Relaxed structures: CsHTe

Hydrostatic pressure was applied to CsHTe. The atoms and the lattice relaxed at each pressure.

CsHTe (P21/m), relaxed in PBEsol (GPAW):
{"group": "P2_1/m", "cell": {"a": 5.035, "b": 5.92, "c": 7.773, "beta": 105.59}, "sites": [["Cs", "2e", 0.2603, 0.25, 0.2467], ["H", "2e", 0.459, 0.75, 0.1021], ["Te", "2e", 0.2352, 0.25, 0.742]]}

CsHTe (P21/m), relaxed in BEEF-vdW (VASP):
{"group": "P2_1/m", "cell": {"a": 5.354, "b": 6.13, "c": 8.144, "beta": 102.92}, "sites": [["Cs", "2e", 0.2562, 0.25, 0.2451], ["H", "2e", 0.4832, 0.75, 0.1166], ["Te", "2e", 0.2367, 0.25, 0.7393]]}

CsHTe (P21/m), relaxed in r2SCAN (GPAW):
{"group": "P2_1/m", "cell": {"a": 5.188, "b": 5.999, "c": 7.934, "beta": 104.65}, "sites": [["Cs", "2e", 0.2557, 0.25, 0.2458], ["H", "2e", 0.4708, 0.75, 0.1059], ["Te", "2e", 0.2402, 0.25, 0.7425]]}

CsHTe (P21/m), at 0.5 GPa, relaxed in PBEsol (GPAW):
{"group": "P2_1/m", "cell": {"a": 5.011, "b": 5.822, "c": 7.031, "beta": 102.12}, "sites": [["Cs", "2e", 0.0184, 0.25, 0.7552], ["H", "2e", 0.4112, 0.75, 0.9459], ["Te", "2e", 0.4961, 0.25, 0.2711]]}

CsHTe (P21/m), at 0.5 GPa, relaxed in r2SCAN (GPAW):
{"group": "P2_1/m", "cell": {"a": 5.037, "b": 5.992, "c": 7.629, "beta": 106.7}, "sites": [["Cs", "2e", 0.014, 0.25, 0.7564], ["H", "2e", 0.372, 0.75, 0.9151], ["Te", "2e", 0.4988, 0.25, 0.2633]]}

CsHTe (P21/m), at 1 GPa, relaxed in PBEsol (GPAW):
{"group": "P2_1/m", "cell": {"a": 4.956, "b": 5.892, "c": 6.312, "beta": 90.24}, "sites": [["Cs", "2e", 0.0011, 0.25, 0.7418], ["H", "2e", 0.4973, 0.75, 0.9947], ["Te", "2e", 0.4992, 0.25, 0.2718]]}

CsHTe (P21/m), at 1 GPa, relaxed in PBEsol+D3(BJ)-ATM+SOC (our DFT code):
{"group": "P2_1/m", "cell": {"a": 4.904, "b": 5.778, "c": 6.096, "beta": 90.21}, "sites": [["Cs", "2e", 0.0016, 0.25, 0.7437], ["H", "2e", 0.4962, 0.75, 0.0039], ["Te", "2e", 0.4992, 0.25, 0.2712]]}

CsHTe (P21/m), at 1 GPa, relaxed in r2SCAN (GPAW):
{"group": "P2_1/m", "cell": {"a": 5.009, "b": 6.076, "c": 6.499, "beta": 90.81}, "sites": [["Cs", "2e", 0.0033, 0.75, 0.7412], ["H", "2e", 0.4915, 0.25, 0.987], ["Te", "2e", 0.4981, 0.75, 0.2685]]}

CsHTe (P21/m), at 1 GPa, relaxed in HSE06 (our DFT code):
{"group": "P2_1/m", "cell": {"a": 5.004, "b": 6.062, "c": 6.676, "beta": 92.18}, "sites": [["Cs", "2e", 0.0073, 0.75, 0.7391], ["H", "2e", 0.4816, 0.25, 0.978], ["Te", "2e", 0.4962, 0.75, 0.2697]]}

CsHTe (P21/m), at 2 GPa, relaxed in PBEsol (GPAW):
{"group": "P2_1/m", "cell": {"a": 4.911, "b": 5.791, "c": 6.133, "beta": 90.07}, "sites": [["Cs", "2e", 0.0002, 0.75, 0.7437], ["H", "2e", 0.4996, 0.25, 0.0023], ["Te", "2e", 0.4998, 0.75, 0.2717]]}

CsHTe (P21/m), at 2 GPa, relaxed in PBEsol+D3(BJ)-ATM+SOC (our DFT code):
{"group": "P2_1/m", "cell": {"a": 4.874, "b": 5.676, "c": 5.945, "beta": 90.08}, "sites": [["Cs", "2e", 0.0001, 0.75, 0.7454], ["H", "2e", 0.4998, 0.25, 0.0107], ["Te", "2e", 0.4999, 0.25, 0.7285]]}
